Relaxed structures: La4Bi3

In La4Bi3, one La atom in 16 was replaced by Y or Ce. All runs used one cell of 28 atoms, in which the atoms and the lattice relaxed.

La4Bi3 (I-43d), relaxed in LDA (CP2K):
{"group": "I-43d", "cell": {"a": 9.694}, "sites": [["Bi", "12b", 0, 0.25, 0.875], ["La", "16c", 0.0712, 0.4288, 0.5712]]}

Y substituting for La in La4Bi3 (I-43d), 1 in 16, relaxed in PBE (VASP):
{"group": "R3", "cell": {"a": 13.954, "c": 17.04}, "sites": [["Bi", "9b", 0.1663, 0.4585, 0.9581], ["Bi", "9b", 0.1671, 0.7094, 0.2085], ["Bi", "9b", 0.1694, 0.4604, 0.4619], ["Bi", "9b", 0.1695, 0.7057, 0.7044], ["La", "3a", 0, 0, 0.1775], ["La", "3a", 0, 0, 0.4288], ["La", "3a", 0, 0, 0.6807], ["La", "9b", 0.0448, 0.5938, 0.5216], ["La", "9b", 0.0471, 0.5951, 0.0247], ["La", "9b", 0.0471, 0.451, 0.7742], ["La", "9b", 0.0498, 0.4545, 0.2746], ["Y", "3a", 0, 0, 0.9288]]}

Y substituting for La in La4Bi3 (I-43d), 1 in 16, relaxed in LDA (CP2K):
{"group": "R3", "cell": {"a": 13.68, "c": 16.697}, "sites": [["Bi", "9b", 0.1662, 0.4586, 0.9581], ["Bi", "9b", 0.1672, 0.7095, 0.2087], ["Bi", "9b", 0.1697, 0.4608, 0.4622], ["Bi", "9b", 0.1698, 0.7054, 0.7039], ["La", "3a", 0, 0, 0.1774], ["La", "3a", 0, 0, 0.4289], ["La", "3a", 0, 0, 0.6808], ["La", "9b", 0.0444, 0.5937, 0.5215], ["La", "9b", 0.047, 0.4509, 0.7741], ["La", "9b", 0.0472, 0.5951, 0.0249], ["La", "9b", 0.0498, 0.4545, 0.2746], ["Y", "3a", 0, 0, 0.929]]}
